Relaxed structures: Pd5Ag

In Pd5Ag, every Ag atom was replaced by Mg, Cd or In. Each began in the structure of Pd5Ag, and the atoms and the lattice relaxed within its symmetry.

Pd5Mg (C2/m), relaxed in PBEsol:
{"group": "C2/m", "cell": {"a": 4.768, "b": 8.289, "c": 4.766, "beta": 109.89}, "sites": [["Mg", "2d", 0, 0.5, 0.5], ["Pd", "2a", 0, 0, 0], ["Pd", "4g", 0, 0.3321, 0], ["Pd", "4h", 0, 0.1655, 0.5]]}

Pd5Mg (C2/m), relaxed in HSE06:
{"group": "C2/m", "cell": {"a": 4.806, "b": 8.361, "c": 4.809, "beta": 109.98}, "sites": [["Mg", "2d", 0, 0.5, 0.5], ["Pd", "2a", 0, 0, 0], ["Pd", "4g", 0, 0.3336, 0], ["Pd", "4h", 0, 0.1656, 0.5]]}

Pd5Cd (C2/m), relaxed in PBEsol:
{"group": "C2/m", "cell": {"a": 4.81, "b": 8.334, "c": 4.813, "beta": 109.67}, "sites": [["Cd", "2d", 0, 0.5, 0.5], ["Pd", "2a", 0, 0, 0], ["Pd", "4g", 0, 0.3305, 0], ["Pd", "4h", 0, 0.1659, 0.5]]}

Pd5Cd (C2/m), relaxed in HSE06:
{"group": "C2/m", "cell": {"a": 4.866, "b": 8.409, "c": 4.876, "beta": 110.16}, "sites": [["Cd", "2d", 0, 0.5, 0.5], ["Pd", "2a", 0, 0, 0], ["Pd", "4g", 0, 0.3317, 0], ["Pd", "4h", 0, 0.1659, 0.5]]}

Pd5In (C2/m), relaxed in PBEsol:
{"group": "C2/m", "cell": {"a": 4.811, "b": 8.372, "c": 4.801, "beta": 109.01}, "sites": [["In", "2d", 0, 0.5, 0.5], ["Pd", "2a", 0, 0, 0], ["Pd", "4g", 0, 0.3314, 0], ["Pd", "4h", 0, 0.1662, 0.5]]}

Pd5In (C2/m), relaxed in HSE06:
{"group": "C2/m", "cell": {"a": 4.859, "b": 8.44, "c": 4.834, "beta": 109.09}, "sites": [["In", "2d", 0, 0.5, 0.5], ["Pd", "2a", 0, 0, 0], ["Pd", "4g", 0, 0.3324, 0], ["Pd", "4h", 0, 0.1664, 0.5]]}

Pd5In (C2/m), held on the lattice of Pd5Ag, relaxed in r2SCAN:
{"group": "C2/m", "cell": {"a": 4.838, "b": 8.334, "c": 4.844, "beta": 110.14}, "sites": [["In", "2d", 0, 0.5, 0.5], ["Pd", "2a", 0, 0, 0], ["Pd", "4g", 0, 0.332, 0], ["Pd", "4h", 0, 0.1666, 0.5]]}

Pd5In (C2/m), held on the lattice of Pd5Ag, relaxed in PBEsol:
{"group": "C2/m", "cell": {"a": 4.787, "b": 8.27, "c": 4.791, "beta": 109.84}, "sites": [["In", "2d", 0, 0.5, 0.5], ["Pd", "2a", 0, 0, 0], ["Pd", "4g", 0, 0.3315, 0], ["Pd", "4h", 0, 0.1665, 0.5]]}

Pd5In (C2/m), held on the lattice of Pd5Ag, relaxed in HSE06:
{"group": "C2/m", "cell": {"a": 4.917, "b": 8.247, "c": 4.92, "beta": 112.53}, "sites": [["In", "2d", 0, 0.5, 0.5], ["Pd", "2a", 0, 0, 0], ["Pd", "4g", 0, 0.3324, 0], ["Pd", "4h", 0, 0.1676, 0.5]]}
